Relaxed structures: BaAlBO3F2

In BaAlBO3F2, one O atom in 18 was replaced by P or As. All runs used one cell of 48 atoms, in which the atoms and the lattice relaxed.

BaAlBO3F2 (P-62c), relaxed in HSE06:
{"group": "P-62c", "cell": {"a": 4.889, "c": 9.481}, "sites": [["Al", "2d", "1/3", "2/3", 0.75], ["B", "2c", "1/3", "2/3", 0.25], ["Ba", "2a", 0, 0, 0], ["F", "4f", "1/3", "2/3", 0.5563], ["O", "6h", 0.0558, 0.6717, 0.25]]}

P substituting for O in BaAlBO3F2 (P-62c), 1 in 18, spin-polarized, relaxed in HSE06:
48
Lattice="0.0305 8.647 0.0008 -7.4229 -4.3501 -0.04 0.0508 0.0005 9.7462" pbc="T T T"
B -4.855 -2.608 -0.007
Al -7.356 -1.383 0.033
O -6.08 1.252 0.02
Al -4.822 2.509 0.016
O -0.767 4.567 0.029
O -5.538 -1.442 0.113
Al -2.402 -1.306 0.071
O -3.072 0.353 0.097
B -2.343 1.512 0.117
O -0.981 1.503 0.12
O -3.027 2.701 0.113
B -0.018 5.724 0.052
O -3.479 5.949 0.086
O -0.644 6.941 0.069
F -4.914 2.629 1.844
F -7.372 -1.364 1.87
F -2.41 -1.313 1.918
Ba -2.469 4.329 2.347
Ba -4.949 -0.044 2.484
Ba 0.025 8.591 2.496
F -5.034 5.571 2.932
F -7.377 1.338 2.979
F -2.481 1.461 2.969
O -3.148 6.072 4.53
B -2.474 -1.423 4.696
O -0.677 1.668 4.745
O -1.07 7.177 4.744
O -6.021 -1.535 4.819
O -3.103 -0.207 4.849
Al -2.475 1.489 4.778
B 0.028 2.847 4.814
O -3.605 2.871 4.812
Al -4.884 5.691 4.767
Al -0.015 5.717 4.844
O -5.665 1.669 4.889
B -4.972 2.858 4.869
O -0.643 4.038 4.868
O -5.649 4.056 4.898
F -2.372 1.538 6.616
F -4.608 5.767 6.561
F -0.139 5.771 6.678
Ba -0.298 -0.044 6.959
Ba -4.936 -0.131 7.185
Ba -2.416 4.246 7.452
F -7.292 -1.397 7.937
F -4.571 2.316 7.934
F -2.442 -1.297 7.961
P -5.74 4.518 9.214

P substituting for O in BaAlBO3F2 (P-62c), 1 in 18, spin-polarized, relaxed in PBEsol:
48
Lattice="0.0457 8.5926 0.0063 -7.4125 -4.3359 -0.0498 0.061 0.0068 9.5237" pbc="T T T"
B -4.838 -2.619 -0.001
Al -7.328 -1.412 0.004
O -6.048 1.214 -0.014
Al -4.8 2.494 0.011
O -0.766 4.529 0.024
B -0.003 5.686 0.033
O -0.621 6.918 0.04
O -5.494 -1.423 0.093
Al -2.41 -1.303 0.056
O -3.117 0.357 0.055
O -0.978 1.448 0.086
B -2.346 1.5 0.086
O -2.997 2.715 0.088
O -3.438 5.86 0.098
F -7.35 -1.421 1.845
F -4.882 2.584 1.845
F -2.408 -1.289 1.901
Ba -2.441 4.295 2.307
Ba -4.933 -0.052 2.429
Ba 0.053 8.553 2.446
F -7.356 1.307 2.856
F -2.457 1.458 2.857
F -4.96 5.553 2.853
O -3.095 5.989 4.509
B -2.464 -1.419 4.607
O -0.65 1.636 4.641
O -1.034 7.161 4.633
O -5.998 -1.498 4.712
O -3.123 -0.209 4.738
Al -2.462 1.482 4.67
B 0.033 2.835 4.714
O -3.577 2.889 4.701
Al -4.859 5.649 4.688
Al 0.007 5.684 4.737
O -5.618 1.622 4.757
B -4.952 2.835 4.751
O -5.664 4.021 4.785
O -0.673 4.014 4.766
F -2.361 1.533 6.51
F -4.632 5.713 6.488
F -0.098 5.745 6.571
Ba -0.302 -0.035 6.833
Ba -4.917 -0.112 7.04
Ba -2.406 4.248 7.249
F -7.256 -1.415 7.689
F -2.457 -1.315 7.72
F -4.562 2.368 7.688
P -5.742 4.489 9.03

P substituting for O in BaAlBO3F2 (P-62c), 1 in 18, spin-polarized, relaxed in r2SCAN:
48
Lattice="0.04 8.6364 0.01 -7.4289 -4.353 -0.0455 0.0528 0.011 9.5855" pbc="T T T"
B -4.858 -2.606 0.006
Al -7.362 -1.411 0.008
Al -2.403 -1.319 0.049
O -3.088 0.336 0.029
O -6.063 1.248 0.003
Al -4.82 2.52 0.021
O -0.748 4.552 0.024
B -0.001 5.713 0.038
O -0.633 6.932 0.043
O -5.536 -1.428 0.092
B -2.352 1.496 0.077
O -0.988 1.476 0.081
O -3.025 2.692 0.1
O -3.469 5.93 0.109
F -7.383 -1.424 1.848
F -2.403 -1.297 1.897
F -4.9 2.618 1.854
Ba -2.457 4.318 2.332
Ba -4.942 -0.053 2.445
Ba 0.038 8.597 2.469
F -7.382 1.327 2.896
F -2.477 1.451 2.896
F -4.974 5.617 2.887
O -3.128 6.037 4.567
O -6.03 -1.515 4.741
B -2.47 -1.43 4.656
Al -2.478 1.482 4.709
O -0.68 1.675 4.683
O -3.589 2.884 4.735
B 0.022 2.859 4.748
Al -4.886 5.695 4.722
O -1.052 7.171 4.684
O -3.11 -0.213 4.771
O -5.645 1.662 4.782
B -4.961 2.859 4.775
O -0.658 4.049 4.799
O -5.65 4.054 4.8
Al 0.008 5.717 4.771
F -2.398 1.521 6.546
F -4.69 5.749 6.521
F -0.075 5.765 6.606
Ba -0.287 -0.025 6.888
Ba -4.929 -0.101 7.096
Ba -2.422 4.281 7.276
F -7.299 -1.418 7.755
F -2.451 -1.355 7.773
F -4.592 2.395 7.761
P -5.744 4.527 9.115

As substituting for O in BaAlBO3F2 (P-62c), 1 in 18, spin-polarized, relaxed in HSE06:
48
Lattice="0.0266 8.6573 -0.0524 -7.4246 -4.3522 0.0839 -0.0735 -0.0575 9.9183" pbc="T T T"
As -5.794 4.52 0.718
F -2.561 -1.231 1.739
F -7.366 -1.323 1.769
F -4.578 2.125 1.779
Ba -2.456 4.194 2.246
Ba -5.031 -0.217 2.686
Ba -0.464 -0.138 2.945
F -0.307 5.748 3.136
F -2.404 1.587 3.245
F -4.543 5.768 3.286
O -5.757 1.642 4.895
B -5.059 2.83 4.935
O -5.727 4.031 4.863
O -6.089 -1.593 5.018
O -3.145 -0.227 4.961
B -0.038 2.801 5.028
O -0.699 3.995 4.959
Al -0.097 5.678 4.976
Al -2.547 1.48 5.083
O -0.746 1.629 5.144
O -3.698 2.84 5.058
Al -4.948 5.653 5.056
O -1.146 7.138 5.108
B -2.547 -1.448 5.208
O -3.244 6.089 5.4
F -7.394 1.315 6.875
F -2.583 1.42 6.888
F -5.162 5.497 6.882
Ba -5.023 -0.07 7.399
Ba -0.044 8.558 7.359
Ba -2.58 4.303 7.521
F -2.452 -1.38 7.956
F -7.448 -1.335 8.001
F -4.969 2.622 8.081
O -3.126 0.33 9.708
B -2.394 1.485 9.722
O -1.033 1.488 9.679
O -3.575 5.932 9.725
O -5.63 -1.482 9.756
Al -7.44 -1.38 9.837
Al -2.487 -1.335 9.801
O -6.187 1.207 9.818
O -3.085 2.67 9.798
O -0.882 4.555 9.807
B -0.118 5.703 9.78
O -0.733 6.926 9.799
B -4.938 -2.628 9.938
Al -4.882 2.415 9.909

As substituting for O in BaAlBO3F2 (P-62c), 1 in 18, spin-polarized, relaxed in PBEsol:
48
Lattice="0.0523 8.6142 -0.0189 -7.4278 -4.3523 0.071 -0.0811 -0.0209 9.6257" pbc="T T T"
As -5.803 4.461 0.626
F -7.351 -1.392 1.809
F -2.575 -1.271 1.76
F -4.561 2.209 1.814
Ba -2.464 4.221 2.233
Ba -5.036 -0.182 2.552
Ba -0.459 -0.079 2.79
F -0.236 5.748 3
F -2.394 1.599 3.091
F -4.611 5.729 3.125
O -3.187 -0.201 4.82
O -5.727 1.613 4.799
B -5.056 2.825 4.812
O -5.763 4.014 4.756
O -0.742 4 4.812
Al -0.083 5.677 4.839
O -6.087 -1.538 4.875
Al -2.542 1.498 4.926
B -0.041 2.818 4.878
O -3.684 2.881 4.893
Al -4.939 5.632 4.908
B -2.556 -1.42 5.018
O -0.726 1.622 4.979
O -1.12 7.155 4.964
O -3.202 6.035 5.177
F -7.427 1.29 6.737
F -2.554 1.457 6.734
F -5.091 5.49 6.74
Ba -5.023 -0.07 7.154
Ba -0.012 8.548 7.15
Ba -2.537 4.296 7.298
F -2.476 -1.288 7.686
F -7.44 -1.396 7.752
F -4.953 2.536 7.788
O -5.596 -1.431 9.504
Al -2.505 -1.296 9.529
O -3.194 0.376 9.495
B -2.405 1.508 9.482
O -1.036 1.451 9.465
O -3.056 2.722 9.522
O -3.527 5.89 9.461
B -4.928 -2.614 9.621
Al -7.427 -1.405 9.59
O -6.166 1.184 9.618
Al -4.856 2.403 9.618
O -0.874 4.541 9.562
B -0.101 5.693 9.555
O -0.714 6.928 9.56

As substituting for O in BaAlBO3F2 (P-62c), 1 in 18, spin-polarized, relaxed in r2SCAN:
48
Lattice="0.042 8.6611 -0.0257 -7.4402 -4.3671 0.0701 -0.0751 -0.0285 9.6727" pbc="T T T"
As -5.799 4.511 0.606
F -7.383 -1.397 1.814
F -2.557 -1.35 1.77
F -4.591 2.257 1.804
Ba -2.475 4.252 2.281
Ba -5.028 -0.162 2.543
Ba -0.443 -0.079 2.785
F -0.194 5.77 3.016
F -2.444 1.558 3.104
F -4.661 5.776 3.144
O -3.167 -0.218 4.849
O -5.74 1.654 4.835
B -5.053 2.852 4.843
O -0.723 4.034 4.819
O -5.736 4.05 4.796
O -6.112 -1.554 4.898
Al -2.556 1.486 4.94
B -0.049 2.841 4.887
O -3.682 2.875 4.909
Al -4.96 5.685 4.925
Al -0.072 5.707 4.854
B -2.55 -1.442 5.028
O -0.754 1.661 4.981
O -1.13 7.162 4.963
O -3.221 6.071 5.17
F -7.447 1.298 6.749
F -2.571 1.445 6.748
F -5.105 5.572 6.756
Ba -5.026 -0.076 7.195
Ba -0.02 8.596 7.175
Ba -2.546 4.309 7.317
F -2.454 -1.291 7.737
F -7.475 -1.414 7.803
F -4.973 2.578 7.826
O -1.045 1.466 9.533
O -3.562 5.958 9.47
Al -7.457 -1.413 9.642
O -5.634 -1.437 9.556
Al -2.487 -1.326 9.581
O -3.157 0.337 9.591
B -2.409 1.49 9.551
O -3.082 2.687 9.557
O -0.851 4.556 9.611
B -0.092 5.712 9.597
O -0.719 6.935 9.601
B -4.944 -2.602 9.653
O -6.17 1.216 9.651
Al -4.877 2.441 9.656
